Crystal record: SnSi2S5O (P1)

SnSi2S5O was built from SnSi2O6 (C2; itself made from SiO2 by substitution) by replacing 83.3% of the O by S in an ordered pattern.

The geometry is from PBEsol (VASP, 520 eV cutoff). Single-point runs followed with the hybrid HSE06@PBE (GPAW). Values from the machine-learned potential MACE-MPA-0 follow a separate relaxation.

Computing times, on virtual CPUs of a shared server
Method | k-points | One run
PBEsol (VASP) | 6×6×4 | not given
HSE06@PBE (GPAW) | 3×3×2 | 4.7 min on 2 CPUs
MACE-MPA-0 | n/a | under 1 s on 1 CPU
One run is the wall time to compute the 9-atom cell from scratch, at fixed geometry with those k-points, plus any analysis of its bands, orbitals and charges, which differs between methods.

The formation energy's elemental references include the S8 molecule.

The crystal is triclinic, P1 (No. 1), with a = 5.471 Å, b = 5.983 Å, c = 6.733 Å, α = 84.5°, β = 83.9°, γ = 63.8°. Its sites are S (0.193, 0.068, 0.773), (0.096, 0.549, 0.111), (0.671, 0.325, 0.404), (0.375, 0.925, 0.197), (0.984, 0.682, 0.590); O (0.681, 0.470, 0.937); Si (0.482, 0.542, 0.146), (0.983, 0.449, 0.847); Sn (0.535, 0.990, 0.495).

Property | Method and value
Band gap (eV) | PBEsol gives 1.66, HSE06@PBE gives 2.72
Formation energy (eV/atom) | PBEsol gives −0.808, MACE-MPA-0 gives −0.783
Volume per atom (Å³) | PBEsol gives 21.81, MACE-MPA-0 gives 23.23
Bulk modulus (GPa) | MACE-MPA-0 gives 29

In PBEsol the gap is indirect; the valence edge is mainly S p; the conduction edge is mainly S p and Sn s.

At 0 K, MACE-MPA-0 finds no imaginary vibration in a supercell of 72 atoms. Its PBEsol energy of mixing from SnSi2O6 and SnSi2S6 in the C2 structure is −13 meV/atom.